Relaxed structures: Cr5P4

In Cr5P4, one Cr atom in 15 (12-fold site) was replaced by Mn, Fe or Mo. All runs used one cell of 27 atoms, in which the atoms and the lattice relaxed.

Cr5P4 (I4/m), relaxed in PBEsol:
{"group": "I4/m", "cell": {"a": 8.695, "c": 2.934}, "sites": [["Cr", "2a", 0, 0, 0], ["Cr", "8h", 0.1199, 0.7978, 0.5], ["P", "8h", 0.06, 0.2816, 0]]}

Mn substituting for Cr (12-fold site) in Cr5P4 (I4/m), 1 in 15, spin-polarized, relaxed in PBEsol:
{"group": "I4/m", "cell": {"a": 8.697, "c": 8.796}, "sites": [["Cr", "4e", 0, 0, 0.333], ["Cr", "8h", 0.1199, 0.7977, 0.5], ["Cr", "16i", 0.1204, 0.7978, 0.1671], ["Mn", "2a", 0, 0, 0], ["P", "8h", 0.0607, 0.2807, 0], ["P", "16i", 0.0601, 0.2817, 0.3333]]}

Fe substituting for Cr (12-fold site) in Cr5P4 (I4/m), 1 in 15, spin-polarized, relaxed in PBEsol:
{"group": "I4/m", "cell": {"a": 8.688, "c": 8.797}, "sites": [["Cr", "4e", 0, 0, 0.3332], ["Cr", "8h", 0.1198, 0.7974, 0.5], ["Cr", "16i", 0.1204, 0.798, 0.1676], ["Fe", "2a", 0, 0, 0], ["P", "8h", 0.0603, 0.2802, 0], ["P", "16i", 0.0601, 0.282, 0.3336]]}

Mo substituting for Cr (12-fold site) in Cr5P4 (I4/m), 1 in 15, relaxed in PBEsol:
{"group": "I4/m", "cell": {"a": 8.754, "c": 8.83}, "sites": [["Cr", "4e", 0, 0, 0.3351], ["Cr", "8h", 0.1194, 0.7985, 0.5], ["Cr", "16i", 0.121, 0.795, 0.1671], ["Mo", "2a", 0, 0, 0], ["P", "8h", 0.0596, 0.287, 0], ["P", "16i", 0.0598, 0.2796, 0.333]]}
